NaZrBr3 (P63/mmc)

This crystal was derived from RbZrBr3 (C2/m; itself made from RbTiBr3 by substitution) by replacing Rb by Na.

PBEsol: plane-wave DFT (Quantum ESPRESSO), gave the structure
MACE-MPA-0: machine-learned potential, relaxed for itself

Computing times, on virtual CPUs of a shared server
Method | k-points | One run
PBEsol (Quantum ESPRESSO) | 5×5×6 | 83 s on 8 CPUs
r2SCAN (VASP) | 5×5×6 | not given
MACE-MPA-0 | n/a | under 1 s on 1 CPU
One run is the wall time to compute the 10-atom cell from scratch, at fixed geometry with those k-points, plus any analysis of its bands, orbitals and charges, which differs between methods.

A machine-learned potential finds that this structure, once disturbed, distorts and gains at least 102 meV per atom. The density of states is a broadened average over interpolated bands, and can be 20% or more from the value at the Fermi level itself. The formation energy's elemental references include the Br2 molecule.

The crystal is hexagonal (P63/mmc). Its primitive cell in POSCAR format:
NaZrBr3
1.0
6.6894 3.8621 0
0 7.7243 0
0 0 5.5205
Br Na Zr
6 2 2
Direct
0.1791 0.6418 0.75
0.3582 0.8209 0.25
0.6418 0.1791 0.75
0.8209 0.3582 0.25
0.1791 0.1791 0.75
0.8209 0.8209 0.25
0.6667 0.6667 0.75
0.3333 0.3333 0.25
0 0 0
0 0 0.5

Method | Formation energy (eV/atom) | Volume per atom (Å³) | Density of states at E_F (states/eV per atom)
PBEsol | −1.322 | 28.52 | 0.43
MACE-MPA-0 | −1.332 | 30.26 | n/a

It has no band gap in PBEsol, and the states at the Fermi level are mainly Zr d.

At 0 K, MACE-MPA-0 finds it unstable, with imaginary vibration at the zone centre (down to 58i cm⁻¹).